Relaxed structures: HfTi6N7

The amount of S in HfTi6N7 was varied, by putting it in place of one N atom (site 3 of 4) in cells of 28 and 14 atoms. In each cell the atoms and the lattice relaxed.

S substituting for N (site 3 of 4) in HfTi6N7 (I4/mmm), 7.14% S, relaxed in r2SCAN (VASP):
28
Lattice="3.0156 3.0156 0 3.0161 -3.0161 0 1.5078 1.5078 -16.0864" pbc="T T T"
Hf 4.524 1.508 -15.821
S 1.508 1.508 -14.105
N 4.524 1.508 -13.576
Ti 3.016 0 -13.111
Ti 3.016 3.016 -13.102
Ti 4.524 1.508 -11.178
N 3.016 0 -11.108
N 3.016 3.016 -11.12
Ti 1.508 1.508 -11.036
Ti 3.016 3.016 -9.058
Ti 3.016 0 -9.013
N 1.508 1.508 -9.013
N 4.524 1.508 -9.009
N 3.016 0 -6.924
Ti 1.508 1.508 -6.888
Ti 4.524 1.508 -6.856
N 3.016 3.016 -6.91
Ti 3.016 0 -4.822
N 1.508 1.508 -4.792
N 4.524 1.508 -4.79
Ti 3.016 3.016 -4.735
N 3.016 0 -2.656
Ti 1.508 1.508 -2.705
Ti 4.524 1.508 -2.732
N 3.016 3.016 -2.672
Hf 3.016 3.016 -0.582
N 1.508 1.508 -0.409
N 4.524 1.508 -0.4

S substituting for N (site 3 of 4) in HfTi6N7 (I4/mmm), 7.14% S, relaxed in PBEsol (VASP):
28
Lattice="2.9939 2.9939 0 2.9935 -2.9935 0 1.4969 1.4969 -15.9685" pbc="T T T"
Hf 4.491 1.497 -15.688
S 1.497 1.497 -14.006
N 4.491 1.497 -13.432
Ti 2.994 0 -13.013
Ti 2.994 2.994 -13.007
Ti 4.491 1.497 -11.072
N 2.994 0 -11.035
N 2.994 2.994 -11.044
Ti 1.497 1.497 -10.945
Ti 2.994 0 -8.951
Ti 2.994 2.994 -8.986
N 1.497 1.497 -8.944
N 4.491 1.497 -8.942
N 2.994 0 -6.873
N 2.994 2.994 -6.863
Ti 1.497 1.497 -6.837
Ti 4.491 1.497 -6.815
Ti 2.994 0 -4.78
N 1.497 1.497 -4.763
N 4.491 1.497 -4.762
Ti 2.994 2.994 -4.719
Ti 1.497 1.497 -2.699
Ti 4.491 1.497 -2.718
N 2.994 2.994 -2.67
N 2.994 0 -2.632
Hf 2.994 2.994 -0.587
N 1.497 1.497 -0.409
N 4.491 1.497 -0.398

S substituting for N (site 3 of 4) in HfTi6N7 (I4/mmm), 14.3% S, relaxed in r2SCAN (VASP):
14
Lattice="0 -3.0485 0 -3.0485 0 0 1.5243 -1.5243 -16.5135" pbc="T T T"
S -1.524 -1.524 -14.42
Ti 0 -3.049 -13.255
N 0 -3.049 -11.239
Ti -1.524 -1.524 -11.145
Ti 0 -3.049 -9.157
N -1.524 -1.524 -9.115
N 0 -3.049 -7.024
Ti -1.524 -1.524 -6.994
Ti 0 -3.049 -4.895
N -1.524 -1.524 -4.942
Ti -1.524 -1.524 -2.88
N 0 -3.049 -2.764
Hf 0 -3.049 -0.61
N -1.524 -1.524 -0.64

S substituting for N (site 3 of 4) in HfTi6N7 (I4/mmm), 14.3% S, relaxed in PBEsol (VASP):
14
Lattice="0 -3.0271 0 -3.0271 0 0 1.5136 -1.5136 -16.3749" pbc="T T T"
S -1.514 -1.514 -14.285
Ti 0 -3.027 -13.151
N 0 -3.027 -11.164
Ti -1.514 -1.514 -11.042
Ti 0 -3.027 -9.076
N -1.514 -1.514 -9.04
N 0 -3.027 -6.964
Ti -1.514 -1.514 -6.946
Ti 0 -3.027 -4.854
N -1.514 -1.514 -4.901
N 0 -3.027 -2.751
Ti -1.514 -1.514 -2.848
Hf 0 -3.027 -0.613
N -1.514 -1.514 -0.615
